Relaxed structures: In3As2Sb

A uniaxial stress strained In3As2Sb along [0001]. Positive strain is tensile. Indices refer to the conventional cell of the ordered crystal (P-3m1). On the cubic axes of the simpler crystal in which As and Sb aren't told apart, [0001] is of the type <111>. The atoms and the rest of the lattice relaxed, so that the only stress is the imposed one.

In3As2Sb (P-3m1), relaxed in PBEsol (VASP):
{"group": "P-3m1", "cell": {"a": 4.04, "c": 10.289}, "sites": [["As", "2d", "1/3", "2/3", 0.16], ["In", "1a", 0, 0, 0], ["In", "2d", "1/3", "2/3", 0.6918], ["Sb", "1b", 0, 0, 0.5]]}

In3As2Sb (P-3m1), relaxed in MS-B86bl (VASP):
{"group": "P-3m1", "cell": {"a": 4.069, "c": 10.361}, "sites": [["As", "2d", "1/3", "2/3", 0.1605], ["In", "1a", 0, 0, 0], ["In", "2d", "1/3", "2/3", 0.6917], ["Sb", "1b", 0, 0, 0.5]]}

In3As2Sb (P-3m1), -2.4% uniaxial strain along [0001], relaxed in r2SCAN (VASP):
{"group": "P-3m1", "cell": {"a": 4.099, "c": 10.133}, "sites": [["As", "2d", "1/3", "2/3", 0.1603], ["In", "1a", 0, 0, 0], ["In", "2d", "1/3", "2/3", 0.6903], ["Sb", "1b", 0, 0, 0.5]]}

In3As2Sb (P-3m1), -2.4% uniaxial strain along [0001], relaxed in PBEsol (VASP):
{"group": "P-3m1", "cell": {"a": 4.077, "c": 10.042}, "sites": [["As", "2d", "1/3", "2/3", 0.1602], ["In", "1a", 0, 0, 0], ["In", "2d", "1/3", "2/3", 0.6898], ["Sb", "1b", 0, 0, 0.5]]}

In3As2Sb (P-3m1), -2.4% uniaxial strain along [0001], relaxed in MS-B86bl (VASP):
{"group": "P-3m1", "cell": {"a": 4.107, "c": 10.107}, "sites": [["As", "2d", "1/3", "2/3", 0.1607], ["In", "1a", 0, 0, 0], ["In", "2d", "1/3", "2/3", 0.6897], ["Sb", "1b", 0, 0, 0.5]]}

In3As2Sb (P-3m1), -1.2% uniaxial strain along [0001], relaxed in r2SCAN (VASP):
{"group": "P-3m1", "cell": {"a": 4.08, "c": 10.257}, "sites": [["As", "2d", "1/3", "2/3", 0.1602], ["In", "1a", 0, 0, 0], ["In", "2d", "1/3", "2/3", 0.6915], ["Sb", "1b", 0, 0, 0.5]]}

In3As2Sb (P-3m1), -1.2% uniaxial strain along [0001], relaxed in PBEsol (VASP):
{"group": "P-3m1", "cell": {"a": 4.058, "c": 10.166}, "sites": [["As", "2d", "1/3", "2/3", 0.1601], ["In", "1a", 0, 0, 0], ["In", "2d", "1/3", "2/3", 0.6908], ["Sb", "1b", 0, 0, 0.5]]}

In3As2Sb (P-3m1), -1.2% uniaxial strain along [0001], relaxed in MS-B86bl (VASP):
{"group": "P-3m1", "cell": {"a": 4.088, "c": 10.231}, "sites": [["As", "2d", "1/3", "2/3", 0.1607], ["In", "1a", 0, 0, 0], ["In", "2d", "1/3", "2/3", 0.6904], ["Sb", "1b", 0, 0, 0.5]]}

In3As2Sb (P-3m1), +1.2% uniaxial strain along [0001], relaxed in r2SCAN (VASP):
{"group": "P-3m1", "cell": {"a": 4.049, "c": 10.507}, "sites": [["As", "2d", "1/3", "2/3", 0.1601], ["In", "1a", 0, 0, 0], ["In", "2d", "1/3", "2/3", 0.6935], ["Sb", "1b", 0, 0, 0.5]]}

In3As2Sb (P-3m1), +1.2% uniaxial strain along [0001], relaxed in PBEsol (VASP):
{"group": "P-3m1", "cell": {"a": 4.022, "c": 10.413}, "sites": [["As", "2d", "1/3", "2/3", 0.1599], ["In", "1a", 0, 0, 0], ["In", "2d", "1/3", "2/3", 0.6926], ["Sb", "1b", 0, 0, 0.5]]}

In3As2Sb (P-3m1), +1.2% uniaxial strain along [0001], relaxed in MS-B86bl (VASP):
{"group": "P-3m1", "cell": {"a": 4.053, "c": 10.479}, "sites": [["As", "2d", "1/3", "2/3", 0.1602], ["In", "1a", 0, 0, 0], ["In", "2d", "1/3", "2/3", 0.6931], ["Sb", "1b", 0, 0, 0.5]]}

In3As2Sb (P-3m1), +2.4% uniaxial strain along [0001], relaxed in r2SCAN (VASP):
{"group": "P-3m1", "cell": {"a": 4.036, "c": 10.631}, "sites": [["As", "2d", "1/3", "2/3", 0.16], ["In", "1a", 0, 0, 0], ["In", "2d", "1/3", "2/3", 0.6944], ["Sb", "1b", 0, 0, 0.5]]}

In3As2Sb (P-3m1), +2.4% uniaxial strain along [0001], relaxed in PBEsol (VASP):
{"group": "P-3m1", "cell": {"a": 4.005, "c": 10.536}, "sites": [["As", "2d", "1/3", "2/3", 0.1598], ["In", "1a", 0, 0, 0], ["In", "2d", "1/3", "2/3", 0.6932], ["Sb", "1b", 0, 0, 0.5]]}

In3As2Sb (P-3m1), +2.4% uniaxial strain along [0001], relaxed in MS-B86bl (VASP):
{"group": "P-3m1", "cell": {"a": 4.035, "c": 10.604}, "sites": [["As", "2d", "1/3", "2/3", 0.1604], ["In", "1a", 0, 0, 0], ["In", "2d", "1/3", "2/3", 0.6929], ["Sb", "1b", 0, 0, 0.5]]}

In3As2Sb (P-3m1), +2.4% uniaxial strain along [0001], other dimensions held, relaxed in r2SCAN (VASP):
{"group": "P-3m1", "cell": {"a": 4.064, "c": 10.631}, "sites": [["As", "2d", "1/3", "2/3", 0.1602], ["In", "1a", 0, 0, 0], ["In", "2d", "1/3", "2/3", 0.6945], ["Sb", "1b", 0, 0, 0.5]]}

In3As2Sb (P-3m1), +2.4% uniaxial strain along [0001], other dimensions held, relaxed in PBEsol (VASP):
{"group": "P-3m1", "cell": {"a": 4.04, "c": 10.536}, "sites": [["As", "2d", "1/3", "2/3", 0.16], ["In", "1a", 0, 0, 0], ["In", "2d", "1/3", "2/3", 0.6934], ["Sb", "1b", 0, 0, 0.5]]}

In3As2Sb (P-3m1), +2.4% uniaxial strain along [0001], other dimensions held, relaxed in MS-B86bl (VASP):
{"group": "P-3m1", "cell": {"a": 4.07, "c": 10.604}, "sites": [["As", "2d", "1/3", "2/3", 0.1607], ["In", "1a", 0, 0, 0], ["In", "2d", "1/3", "2/3", 0.693], ["Sb", "1b", 0, 0, 0.5]]}
